Relaxed structures: Ni3In2Se2

In Ni3In2Se2, every In atom was replaced by Ga or Tl. Each began in the structure of Ni3In2Se2, and the atoms and the lattice relaxed within its symmetry.

Ni3In2Se2 (R-3m), relaxed in rev-vdW-DF2 (VASP):
{"group": "R-3m", "cell": {"a": 5.421, "c": 14.216}, "sites": [["In", "3a", 0, 0, 0], ["In", "3b", 0, 0, 0.5], ["Ni", "9d", 0, 0.5, 0.5], ["Se", "6c", 0, 0, 0.2845]]}

Ni3In2Se2 (R-3m), relaxed in r2SCAN+rVV10 (VASP):
{"group": "R-3m", "cell": {"a": 5.394, "c": 14.103}, "sites": [["In", "3a", 0, 0, 0], ["In", "3b", 0, 0, 0.5], ["Ni", "9d", 0, 0.5, 0.5], ["Se", "6c", 0, 0, 0.2835]]}

Ni3Ga2Se2 (R-3m), relaxed in PBEsol (GPAW):
{"group": "R-3m", "cell": {"a": 5.117, "c": 13.656}, "sites": [["Ga", "3a", 0, 0, 0], ["Ga", "3b", 0, 0, 0.5], ["Ni", "9d", 0, 0.5, 0.5], ["Se", "6c", 0, 0, 0.2929]]}

Ni3Ga2Se2 (R-3m), relaxed in rev-vdW-DF2 (VASP):
{"group": "R-3m", "cell": {"a": 5.184, "c": 13.842}, "sites": [["Ga", "3a", 0, 0, 0], ["Ga", "3b", 0, 0, 0.5], ["Ni", "9d", 0, 0.5, 0.5], ["Se", "6c", 0, 0, 0.2919]]}

Ni3Tl2Se2 (R-3m), relaxed in PBEsol (GPAW):
{"group": "R-3m", "cell": {"a": 5.435, "c": 14.362}, "sites": [["Ni", "9d", 0, 0.5, 0.5], ["Se", "6c", 0, 0, 0.2814], ["Tl", "3a", 0, 0, 0], ["Tl", "3b", 0, 0, 0.5]]}

Ni3Tl2Se2 (R-3m), relaxed in rev-vdW-DF2 (VASP):
{"group": "R-3m", "cell": {"a": 5.52, "c": 14.6}, "sites": [["Ni", "9d", 0, 0.5, 0.5], ["Se", "6c", 0, 0, 0.2802], ["Tl", "3a", 0, 0, 0], ["Tl", "3b", 0, 0, 0.5]]}

Ni3Tl2Se2 (R-3m), relaxed in r2SCAN+rVV10 (VASP):
{"group": "R-3m", "cell": {"a": 5.492, "c": 14.493}, "sites": [["Ni", "9d", 0, 0.5, 0.5], ["Se", "6c", 0, 0, 0.2792], ["Tl", "3a", 0, 0, 0], ["Tl", "3b", 0, 0, 0.5]]}
